Relaxed structures: Hf2Zr2MoC5

One point defect at a time was put into Hf2Zr2MoC5: C vacancy (next to 3 Hf and 3 Mo); Hf vacancy. The perfect cell has 30 atoms. Its lattice was held, and the atoms relaxed.

Hf2Zr2MoC5 (R-3m), relaxed in PBEsol (VASP):
{"group": "R-3m", "cell": {"a": 3.231, "c": 39.633}, "sites": [["C", "3a", 0, 0, 0], ["C", "6c", 0, 0, 0.1968], ["C", "6c", 0, 0, 0.4027], ["Hf", "6c", 0, 0, 0.1027], ["Mo", "3b", 0, 0, 0.5], ["Zr", "6c", 0, 0, 0.2988]]}

A neutral C vacancy (next to 3 Hf and 3 Mo) in Hf2Zr2MoC5 (R-3m), 30-atom cell, relaxed in PBEsol (VASP):
29
Lattice="0 -5.5955 0 -4.8459 2.7978 0 1.6153 -0.9326 -13.2109" pbc="T T T"
C 1.614 -0.932 -13.209
Zr -1.619 -2.801 -11.864
Zr -3.23 0.004 -11.864
Zr 0.001 -0.001 -11.864
C -3.231 -1.864 -10.465
C -0.001 -1.866 -10.465
C -1.613 0.931 -10.466
Hf 0.001 -3.73 -9.226
Hf -1.615 -0.933 -9.226
Hf -3.231 1.865 -9.099
C -1.629 -2.806 -7.802
C -3.231 0.016 -7.802
C 0.015 -0.009 -7.802
Mo -0.226 -1.999 -6.646
Mo -3.228 -1.602 -6.646
Mo -1.385 0.8 -6.646
C 0 -3.732 -5.372
C -1.614 -0.932 -5.372
Hf -1.552 -2.76 -3.997
Hf -3.232 -0.074 -3.997
Hf -0.065 0.038 -3.996
C -3.23 -1.857 -2.766
C -0.007 -1.87 -2.766
C -1.61 0.93 -2.766
Zr -3.23 1.865 -1.371
Zr -0.001 -3.728 -1.323
Zr -1.617 -0.933 -1.323
C -1.615 -2.797 -0.005
C -3.231 -0.001 -0.005

A neutral Hf vacancy in Hf2Zr2MoC5 (R-3m), 30-atom cell, relaxed in PBEsol (VASP):
29
Lattice="0 -5.5955 0 -4.8459 2.7978 0 1.6153 -0.9326 -13.2109" pbc="T T T"
C -1.63 -0.929 -13.206
C 1.598 -0.929 -13.173
Zr -1.651 -2.8 -11.792
Zr -3.243 0.026 -11.791
Zr 0 -0.009 -11.791
C -0.098 -1.911 -10.49
C -3.249 -1.764 -10.49
C -1.546 0.892 -10.491
Hf -0.017 -3.725 -9.19
Hf -1.632 -0.928 -9.1
C -1.614 -2.777 -7.748
C -3.241 -0.018 -7.746
C -0.04 0.012 -7.745
Mo -1.657 -4.429 -6.644
Mo -3.432 -1.992 -6.638
Mo 0.194 -1.946 -6.641
C -0.016 -3.725 -5.397
C -1.631 -0.929 -5.384
C -3.247 1.871 -5.386
Hf -1.629 -2.769 -4.066
Hf -3.226 -0.008 -4.064
Hf -0.037 -0.006 -4.057
C -3.249 -1.864 -2.733
C -0.013 -1.861 -2.733
C -1.632 0.94 -2.734
Zr -0.017 -3.714 -1.342
Zr -1.64 -0.935 -1.331
Zr -3.236 1.865 -1.343
C -1.631 -2.791 -0.002
